Relaxed structures: GaPSiS

In GaPSiS, every S atom was replaced by Se or Te. Each began in the structure of GaPSiS, and the atoms and the lattice relaxed within its symmetry.

GaPSiS (P3m1), relaxed in rev-vdW-DF2 (Quantum ESPRESSO):
{"group": "P3m1", "cell": {"a": 3.577, "c": 7.654}, "sites": [["Ga", "1a", 0, 0, 0.9812], ["P", "1b", "1/3", "2/3", 0.4266], ["S", "1c", "2/3", "1/3", 0.8381], ["Si", "1a", 0, 0, 0.2953]]}

GaPSiS (P3m1), relaxed in PBEsol+D3(BJ) (GPAW):
{"group": "P3m1", "cell": {"a": 3.535, "c": 7.342}, "sites": [["Ga", "1a", 0, 0, 0.9759], ["P", "1b", "1/3", "2/3", 0.4385], ["S", "1c", "2/3", "1/3", 0.8247], ["Si", "1a", 0, 0, 0.3021]]}

GaPSiS (P3m1), relaxed in r2SCAN+rVV10 (VASP):
{"group": "P3m1", "cell": {"a": 3.554, "c": 7.758}, "sites": [["Ga", "1a", 0, 0, 0.9842], ["P", "1b", "1/3", "2/3", 0.4191], ["S", "1c", "2/3", "1/3", 0.8455], ["Si", "1a", 0, 0, 0.2924]]}

GaPSiSe (P3m1), relaxed in rev-vdW-DF2 (Quantum ESPRESSO):
{"group": "P3m1", "cell": {"a": 3.655, "c": 7.814}, "sites": [["Ga", "1a", 0, 0, 0.9896], ["P", "1b", "1/3", "2/3", 0.4223], ["Se", "1c", "2/3", "1/3", 0.8326], ["Si", "1a", 0, 0, 0.2967]]}

GaPSiSe (P3m1), relaxed in PBEsol+D3(BJ) (GPAW):
{"group": "P3m1", "cell": {"a": 3.609, "c": 7.414}, "sites": [["Ga", "1a", 0, 0, 0.9829], ["P", "1b", "1/3", "2/3", 0.4363], ["Se", "1c", "2/3", "1/3", 0.8169], ["Si", "1a", 0, 0, 0.3051]]}

GaPSiSe (P3m1), relaxed in r2SCAN+rVV10 (VASP):
{"group": "P3m1", "cell": {"a": 3.63, "c": 7.885}, "sites": [["Ga", "1a", 0, 0, 0.9918], ["P", "1b", "1/3", "2/3", 0.4159], ["Se", "1c", "2/3", "1/3", 0.839], ["Si", "1a", 0, 0, 0.2945]]}

GaPSiTe (P3m1), relaxed in rev-vdW-DF2 (Quantum ESPRESSO):
{"group": "P3m1", "cell": {"a": 3.804, "c": 7.936}, "sites": [["Ga", "1a", 0, 0, 0.9994], ["P", "1b", "1/3", "2/3", 0.4187], ["Si", "1a", 0, 0, 0.3005], ["Te", "1c", "2/3", "1/3", 0.8227]]}

GaPSiTe (P3m1), relaxed in PBEsol+D3(BJ) (GPAW) (doubtful: it relaxed to a cell whose proportions differ from the given one's by over 8%):
{"group": "P3m1", "cell": {"a": 3.764, "c": 7.316}, "sites": [["Ga", "1a", 0, 0, 0.9892], ["P", "1b", "1/3", "2/3", 0.4381], ["Si", "1a", 0, 0, 0.3146], ["Te", "1c", "2/3", "1/3", 0.7994]]}

GaPSiTe (P3m1), relaxed in r2SCAN+rVV10 (VASP):
{"group": "P3m1", "cell": {"a": 3.773, "c": 8.104}, "sites": [["Ga", "1a", 0, 0, 0.0033], ["P", "1b", "1/3", "2/3", 0.4093], ["Si", "1a", 0, 0, 0.2963], ["Te", "1c", "2/3", "1/3", 0.8323]]}

GaPSiSe (P3m1), held on the lattice of GaPSiS, relaxed in r2SCAN+D3(BJ) (VASP):
{"group": "P3m1", "cell": {"a": 3.549, "c": 7.716}, "sites": [["Ga", "1a", 0, 0, 0.99], ["P", "1b", "1/3", "2/3", 0.4237], ["Se", "1c", "2/3", "1/3", 0.8301], ["Si", "1a", 0, 0, 0.2975]]}

GaPSiSe (P3m1), held on the lattice of GaPSiS, relaxed in rev-vdW-DF2 (Quantum ESPRESSO):
{"group": "P3m1", "cell": {"a": 3.577, "c": 7.655}, "sites": [["Ga", "1a", 0, 0, 0.9878], ["P", "1b", "1/3", "2/3", 0.4302], ["Se", "1c", "2/3", "1/3", 0.8236], ["Si", "1a", 0, 0, 0.2995]]}

GaPSiSe (P3m1), held on the lattice of GaPSiS, relaxed in PBEsol+D3(BJ) (GPAW):
{"group": "P3m1", "cell": {"a": 3.534, "c": 7.342}, "sites": [["Ga", "1a", 0, 0, 0.9822], ["P", "1b", "1/3", "2/3", 0.4427], ["Se", "1c", "2/3", "1/3", 0.8095], ["Si", "1a", 0, 0, 0.3068]]}

GaPSiSe (P3m1), held on the lattice of GaPSiS, relaxed in r2SCAN+rVV10 (VASP):
{"group": "P3m1", "cell": {"a": 3.554, "c": 7.758}, "sites": [["Ga", "1a", 0, 0, 0.9904], ["P", "1b", "1/3", "2/3", 0.4231], ["Se", "1c", "2/3", "1/3", 0.8309], ["Si", "1a", 0, 0, 0.2969]]}
